Relaxed structures: TaW2N3

Films of TaW2N3 with (11-20) faces were cut to different thicknesses. Each has the bulk's composition, and bare surfaces. The in-plane lattice was held at the bulk's, and all atoms relaxed.

The (11-20) surface of TaW2N3 (P-6m2), 4.4 Å film, relaxed in PBE:
18
Lattice="8.6696 0 0 0 5.0238 0 0 0 15.9004" pbc="T T F"
Ta 0 2.614 6.565
N 1.456 4.112 6.589
N 7.214 4.112 6.589
N 4.335 4.17 6.61
W 2.929 2.636 6.698
W 5.741 2.636 6.698
N 4.335 1.542 7.95
N 1.407 1.614 7.95
N 7.262 1.614 7.95
Ta 0 4.959 7.95
W 2.878 4.997 7.95
W 5.792 4.997 7.95
W 2.929 2.636 9.202
W 5.741 2.636 9.202
Ta 0 2.614 9.335
N 1.456 4.112 9.311
N 7.214 4.112 9.311
N 4.335 4.17 9.291

The (11-20) surface of TaW2N3 (P-6m2), 5.8 Å film, relaxed in PBE:
24
Lattice="8.6696 0 0 0 5.0238 0 0 0 17.3507" pbc="T T F"
Ta 0 2.609 6.566
N 1.478 4.087 6.61
N 4.335 4.122 6.622
N 7.192 4.087 6.61
W 2.911 2.629 6.707
W 5.758 2.629 6.707
W 2.889 0.013 7.885
W 5.78 0.013 7.885
N 1.448 1.649 7.911
N 7.222 1.649 7.911
Ta 0 5.005 7.893
N 4.335 1.65 7.968
N 1.448 4.161 9.439
N 4.335 4.162 9.382
N 7.222 4.161 9.439
Ta 0 2.493 9.458
W 2.889 2.525 9.466
W 5.78 2.525 9.466
W 2.911 0.117 10.644
W 5.758 0.117 10.644
N 1.478 1.575 10.741
N 4.335 1.61 10.729
N 7.192 1.575 10.741
Ta 0 0.097 10.785

The (11-20) surface of TaW2N3 (P-6m2), 7.3 Å film, relaxed in PBE:
30
Lattice="8.6696 0 0 0 5.0238 0 0 0 18.8009" pbc="T T F"
Ta 0 2.6 6.543
N 1.487 4.102 6.609
N 7.183 4.102 6.609
N 4.335 4.156 6.624
W 2.915 2.634 6.669
W 5.755 2.634 6.669
W 2.896 0.003 7.907
W 5.773 0.003 7.907
N 1.484 1.651 7.934
N 7.186 1.651 7.934
Ta 0 4.998 7.872
N 4.335 1.648 7.969
Ta 0 2.501 9.4
W 2.892 2.479 9.4
W 5.777 2.479 9.4
N 1.491 4.189 9.4
N 4.335 4.182 9.4
N 7.179 4.189 9.4
N 4.335 1.648 10.832
W 2.896 0.003 10.893
W 5.773 0.003 10.893
N 1.484 1.651 10.867
N 7.186 1.651 10.867
Ta 0 4.998 10.929
W 2.915 2.634 12.132
W 5.755 2.634 12.132
N 1.487 4.102 12.192
N 7.183 4.102 12.192
N 4.335 4.156 12.177
Ta 0 2.6 12.258

The (11-20) surface of TaW2N3 (P-6m2), 8.7 Å film, relaxed in PBE:
36
Lattice="8.6696 0 0 0 5.0238 0 0 0 20.2511" pbc="T T F"
Ta 0 2.603 6.539
N 1.474 4.104 6.6
N 7.196 4.104 6.6
N 4.335 4.152 6.618
W 2.913 2.637 6.701
W 5.756 2.637 6.701
W 2.893 0.006 7.883
W 5.777 0.006 7.883
N 1.476 1.649 7.935
N 7.194 1.649 7.935
Ta 0 5.001 7.868
N 4.335 1.64 7.991
Ta 0 2.503 9.394
W 2.897 2.496 9.43
W 5.772 2.496 9.43
N 1.477 4.186 9.411
N 4.335 4.183 9.397
N 7.193 4.186 9.411
N 1.477 1.674 10.84
N 7.193 1.674 10.84
W 2.897 5.008 10.821
W 5.772 5.008 10.821
N 4.335 1.671 10.854
Ta 0 5.015 10.857
N 1.476 4.161 12.317
N 4.335 4.152 12.26
N 7.194 4.161 12.317
Ta 0 2.489 12.383
W 2.893 2.518 12.368
W 5.777 2.518 12.368
W 2.913 0.125 13.55
W 5.756 0.125 13.55
N 4.335 1.64 13.633
Ta 0 0.091 13.712
N 1.474 1.592 13.651
N 7.196 1.592 13.651
